Relaxed structures: TiMoSi4

Films of TiMoSi4 with (110) faces were cut to different thicknesses. Each has the bulk's composition, and bare surfaces. Indices refer to the conventional cell of the ordered crystal (F222). The in-plane lattice was held at the bulk's, and all atoms relaxed.

The (110) surface of TiMoSi4 (F222), 4.0 Å film, relaxed in PBEsol (GPAW):
12
Lattice="8.5272 0 0 0 4.7112 0 0 0 16.3226" pbc="T T F"
Si 0.621 0.714 7.002
Si 5.775 0.714 7.002
Si 1.743 3.073 7.074
Si 4.652 3.073 7.075
Ti 7.461 3.172 7.115
Mo 3.198 0.938 7.462
Mo 7.461 0.32 8.861
Ti 3.198 2.797 9.208
Si 0.389 2.896 9.247
Si 6.007 2.896 9.248
Si 1.511 0.544 9.321
Si 4.884 0.543 9.321

The (110) surface of TiMoSi4 (F222), 6.1 Å film, relaxed in PBEsol (GPAW):
18
Lattice="8.5272 0 0 0 4.7112 0 0 0 18.3451" pbc="T T F"
Si 6.238 0.039 6.439
Si 4.394 2.303 6.487
Ti 8.446 3.696 7.205
Mo 2.255 1.282 7.402
Si 6.387 2.405 7.842
Si 4.293 4.671 7.789
Si 8.521 1.358 8.421
Si 2.105 3.633 8.415
Mo 6.45 0.053 9.173
Ti 4.201 2.409 9.173
Si 2.105 1.185 9.93
Si 8.521 3.459 9.925
Si 6.387 2.413 10.503
Si 4.293 0.147 10.556
Mo 2.255 3.536 10.943
Ti 8.446 1.122 11.14
Si 6.238 0.068 11.906
Si 4.394 2.515 11.858

The (110) surface of TiMoSi4 (F222), 8.1 Å film, relaxed in PBEsol (GPAW):
24
Lattice="8.5272 0 0 0 4.7112 0 0 0 20.3677" pbc="T T F"
Si 6.447 0.198 6.546
Si 4.171 2.532 6.575
Ti 0.007 3.613 7.116
Mo 2.179 1.254 7.312
Si 4.332 0.051 7.722
Si 6.337 2.475 7.758
Si 8.468 1.309 8.363
Si 2.16 3.619 8.355
Mo 6.384 0.091 9.231
Ti 4.271 2.421 9.213
Si 0.008 3.499 9.733
Si 2.136 1.186 9.799
Si 4.272 0.168 10.634
Si 6.4 2.481 10.569
Mo 2.12 3.576 11.137
Ti 0.007 1.246 11.154
Si 6.423 0.048 12.013
Si 4.205 2.358 12.004
Si 2.074 1.192 12.61
Si 0.069 3.615 12.646
Mo 6.443 2.413 13.056
Ti 4.27 0.053 13.251
Si 8.434 1.135 13.793
Si 2.183 3.469 13.822
